Crystal record: Ga3Sc4BN8 (P3m1)

Ga3Sc4BN8 was modelled from Ga3Al4BN8 (P3m1; itself made from GaN by substitution) by replacing Al by Sc.

How was it computed?
VASP relaxed the cell in r2SCAN, with PBE PAW potentials (B, N, Sc_sv, Ga_d), a 520 eV cutoff, Gaussian smearing of 0.1 eV. That geometry also served for the hybrid HSE06 (VASP). A copy was also relaxed with PBEsol (VASP).

Computing times, on virtual CPUs of a shared Intel Xeon server
Method | k-points | One run
r2SCAN (VASP) | 11×11×2 | 2.8 min on 6 CPUs
PBEsol (VASP) | 11×11×2 | 5 min on 2 CPUs
HSE06 (VASP) | 6×6×1 | 15 min on 16 CPUs
One run is the wall time to compute the 16-atom cell from scratch, at fixed geometry with those k-points, plus any analysis of its bands, orbitals and charges, which differs between methods.

A machine-learned potential finds that this structure, once disturbed, distorts and gains at least 129 meV per atom.

Where are the atoms?
The crystal is trigonal (P3m1). Its primitive cell in fractional coordinates:
a, b, c = 3.293, 3.293, 21.048 Å; α, β, γ = 90°, 90°, 120°
B 0.3333 0.6667 0.5145
N 0.6667 0.3333 0.2339
N 0.3333 0.6667 0.0963
N 0.6667 0.3333 0.4915
N 0.3333 0.6667 0.355
N 0.6667 0.3333 0.7042
N 0.3333 0.6667 0.585
N 0.6667 0.3333 0.9598
N 0.3333 0.6667 0.8248
Sc 0.6667 0.3333 0.1327
Sc 0.6667 0.3333 0.3899
Sc 0.6667 0.3333 0.8595
Sc 0.3333 0.6667 0.9961
Ga 0.3333 0.6667 0.2631
Ga 0.6667 0.3333 0.6108
Ga 0.3333 0.6667 0.7329

What does the calculation predict?
Method | Band gap (eV) | Formation energy (eV/atom) | Volume per atom (Å³) | Harmonic-mean electron mass (m_e)
r2SCAN | 2.24 | −1.110 | 12.35 | 0.271
HSE06 | 2.96 | n/a | n/a | n/a
PBEsol | 2.06 | −1.031 | 12.16 | n/a

In r2SCAN the gap is direct; the valence edge is mainly N p; the conduction edge is mainly N s and B s.

What is known of its stability?
At 0 K, the machine-learned potential PET-OMat-S finds it unstable, with imaginary vibration at the zone centre (down to 271i cm⁻¹).